Relaxed structures: Sb

Biaxial strain was applied to pure Sb in the (11-20) plane. Positive strain is tensile. The atoms and the rest of the lattice relaxed, so that the only stress is the imposed one.

Sb (R-3m), +0.75% biaxial strain in the (11-20) plane, relaxed in PBEsol (GPAW):
{"group": "C2/m", "cell": {"a": 7.527, "b": 4.293, "c": 4.474, "beta": 124.12}, "sites": [["Sb", "4i", 0.2349, 0.5, 0.2056]]}

Sb (R-3m), +1.5% biaxial strain in the (11-20) plane, relaxed in PBEsol (GPAW):
{"group": "C2/m", "cell": {"a": 7.583, "b": 4.272, "c": 4.507, "beta": 124.12}, "sites": [["Sb", "4i", 0.2339, 0.5, 0.2041]]}

Sb (R-3m), +2.25% biaxial strain in the (11-20) plane, relaxed in PBEsol (GPAW):
{"group": "C2/m", "cell": {"a": 7.64, "b": 4.254, "c": 4.54, "beta": 124.12}, "sites": [["Sb", "4i", 0.2327, 0.5, 0.2023]]}

Sb (R-3m), +2.25% biaxial strain in the (11-20) plane, other dimensions held, relaxed in PBEsol (GPAW):
{"group": "C2/m", "cell": {"a": 7.64, "b": 4.314, "c": 4.54, "beta": 124.12}, "sites": [["Sb", "4i", 0.2328, 0.5, 0.2009]]}
